Relaxed structures: La2IrAg

Films of La2IrAg with (11-20) faces were cut to different thicknesses. Each has the bulk's composition, and bare surfaces. Indices refer to the conventional cell of the ordered crystal (R-3m). The in-plane lattice was held at the bulk's, and all atoms relaxed.

La2IrAg (R-3m), relaxed in vdW-DF-cx (SIESTA):
{"group": "R-3m", "cell": {"a": 4.185, "c": 22.11}, "sites": [["Ag", "3b", 0, 0, 0.5], ["Ir", "3a", 0, 0, 0], ["La", "6c", 0, 0, 0.2633]]}

The (11-20) surface of La2IrAg (R-3m), 4.2 Å film, relaxed in r2SCAN (our DFT code):
8
Lattice="7.8013 0.0089 0 -2.323 6.9846 0 0 0 15.0958" pbc="T T F"
Ag 3.901 0.004 6.104
La 1.171 1.93 6.77
La 4.307 5.063 6.77
Ir -1.162 3.492 6.927
Ir 0 0 8.168
La 5.469 1.571 8.326
La 0.009 5.422 8.326
Ag 2.739 3.497 8.992

The (11-20) surface of La2IrAg (R-3m), 4.2 Å film, relaxed in PBEsol (our DFT code):
8
Lattice="7.6682 0 0 -2.2913 6.8892 0 0 0 15.0958" pbc="T T F"
Ag 3.834 0 6.133
La 1.17 1.902 6.764
La 4.207 4.987 6.764
Ir -1.146 3.445 6.91
Ir 0 0 8.185
La 5.352 1.542 8.332
La 0.025 5.347 8.332
Ag 2.688 3.445 8.963

The (11-20) surface of La2IrAg (R-3m), 4.2 Å film, relaxed in r2SCAN+SOC (our DFT code):
8
Lattice="7.8013 0.0075 0 -2.3244 6.9885 0 0 0 15.0958" pbc="T T F"
Ag 3.901 0.004 6.116
La 1.16 1.926 6.765
La 4.317 5.07 6.765
Ir -1.162 3.494 6.907
Ir 0 0 8.189
La 5.479 1.576 8.33
La -0.002 5.42 8.33
Ag 2.738 3.498 8.98

The (11-20) surface of La2IrAg (R-3m), 4.2 Å film, relaxed in vdW-DF-cx (SIESTA):
8
Lattice="7.7541 0.0322 0 -2.2881 6.8794 0 0 0 15.0958" pbc="T T F"
Ag 3.877 0.016 6.041
La 1.201 1.931 6.769
La 4.265 4.98 6.769
Ir -1.144 3.44 6.921
Ir 0 0 8.174
La 5.409 1.541 8.327
La 0.057 5.371 8.327
Ag 2.733 3.456 9.055

The (11-20) surface of La2IrAg (R-3m), 6.3 Å film, relaxed in r2SCAN (our DFT code):
12
Lattice="7.8013 0.0089 0 -2.323 6.9846 0 0 0 17.1917" pbc="T T F"
Ag 3.901 0.004 6.327
La 0.973 1.778 6.641
Ir -1.162 3.492 6.577
La 4.505 5.216 6.641
Ir 0 0 8.596
La 5.453 1.876 8.596
Ag 2.739 3.497 8.596
La 0.025 5.118 8.596
La 0.973 1.778 10.551
Ir -1.162 3.492 10.615
La 4.505 5.216 10.551
Ag 3.901 0.004 10.865

The (11-20) surface of La2IrAg (R-3m), 6.3 Å film, relaxed in PBEsol (our DFT code):
12
Lattice="7.6682 0 0 -2.2913 6.8892 0 0 0 17.1917" pbc="T T F"
Ag 3.834 0 6.405
Ir -1.146 3.445 6.583
La 0.978 1.751 6.653
La 4.399 5.138 6.653
Ir 0 0 8.596
La 5.354 1.846 8.596
Ag 2.688 3.445 8.596
La 0.023 5.043 8.596
La 0.978 1.751 10.539
La 4.399 5.138 10.539
Ir -1.146 3.445 10.609
Ag 3.834 0 10.786

The (11-20) surface of La2IrAg (R-3m), 6.3 Å film, relaxed in r2SCAN+SOC (our DFT code):
12
Lattice="7.8013 0.0075 0 -2.3244 6.9885 0 0 0 17.1917" pbc="T T F"
Ag 3.901 0.004 6.345
La 0.974 1.781 6.64
Ir -1.162 3.494 6.559
La 4.503 5.215 6.64
Ir 0 0 8.596
La 5.469 1.871 8.596
Ag 2.738 3.498 8.596
La 0.008 5.125 8.596
La 0.974 1.781 10.551
Ir -1.162 3.494 10.633
La 4.503 5.215 10.551
Ag 3.901 0.004 10.847

The (11-20) surface of La2IrAg (R-3m), 6.3 Å film, relaxed in vdW-DF-cx (SIESTA):
12
Lattice="7.7541 0.0322 0 -2.2881 6.8794 0 0 0 17.1917" pbc="T T F"
Ag 3.877 0.016 6.312
Ir -1.144 3.44 6.563
La 1.015 1.758 6.65
La 4.451 5.154 6.65
Ir 0 0 8.596
La 5.457 1.858 8.596
Ag 2.733 3.456 8.596
La 0.009 5.054 8.596
La 1.015 1.758 10.541
La 4.451 5.154 10.541
Ir -1.144 3.44 10.628
Ag 3.877 0.016 10.88

The (11-20) surface of La2IrAg (R-3m), 8.4 Å film, relaxed in r2SCAN (our DFT code):
16
Lattice="7.8013 0.0089 0 -2.323 6.9846 0 0 0 19.2875" pbc="T T F"
Ag 3.901 0.004 6.244
Ir -1.162 3.492 6.517
La 1.046 1.767 6.761
La 4.432 5.226 6.761
La 5.514 1.871 8.408
La -0.036 5.122 8.408
Ir 0 0 8.56
Ag 2.739 3.497 8.807
Ag 3.901 0.004 10.48
Ir -1.162 3.492 10.727
La 1.126 1.63 10.88
La 4.353 5.363 10.88
La 5.594 1.734 12.526
La -0.116 5.26 12.526
Ir 0 0 12.771
Ag 2.739 3.497 13.044

The (11-20) surface of La2IrAg (R-3m), 8.4 Å film, relaxed in PBEsol (our DFT code):
16
Lattice="7.6682 0 0 -2.2913 6.8892 0 0 0 19.2875" pbc="T T F"
Ag 3.834 0 6.321
Ir -1.146 3.445 6.548
La 1.042 1.747 6.781
La 4.335 5.143 6.781
La 5.409 1.83 8.439
La -0.032 5.059 8.439
Ir 0 0 8.592
Ag 2.688 3.445 8.81
Ag 3.834 0 10.478
Ir -1.146 3.445 10.696
La 1.114 1.614 10.848
La 4.263 5.275 10.848
La 5.48 1.698 12.506
La -0.103 5.191 12.506
Ir 0 0 12.74
Ag 2.688 3.445 12.966

The (11-20) surface of La2IrAg (R-3m), 8.4 Å film, relaxed in r2SCAN+SOC (our DFT code):
16
Lattice="7.8013 0.0075 0 -2.3244 6.9885 0 0 0 19.2875" pbc="T T F"
Ag 3.901 0.004 6.25
Ir -1.162 3.494 6.504
La 1.046 1.772 6.763
La 4.431 5.224 6.763
La 5.521 1.87 8.406
La -0.044 5.126 8.406
Ir 0 0 8.564
Ag 2.738 3.498 8.816
Ag 3.901 0.004 10.471
Ir -1.162 3.494 10.724
La 1.118 1.632 10.882
La 4.359 5.364 10.882
La 5.593 1.73 12.525
La -0.117 5.266 12.525
Ir 0 0 12.784
Ag 2.738 3.498 13.037

The (11-20) surface of La2IrAg (R-3m), 8.4 Å film, relaxed in vdW-DF-cx (SIESTA):
16
Lattice="7.7541 0.0322 0 -2.2881 6.8794 0 0 0 19.2875" pbc="T T F"
Ag 3.877 0.016 6.233
Ir -1.144 3.44 6.507
La 1.09 1.755 6.803
La 4.376 5.156 6.803
La 5.499 1.855 8.422
La -0.032 5.056 8.422
Ir 0 0 8.608
Ag 2.733 3.456 8.864
Ag 3.877 0.016 10.423
Ir -1.144 3.44 10.679
La 1.112 1.617 10.866
La 4.354 5.295 10.866
La 5.52 1.717 12.485
La -0.054 5.195 12.485
Ir 0 0 12.781
Ag 2.733 3.456 13.055
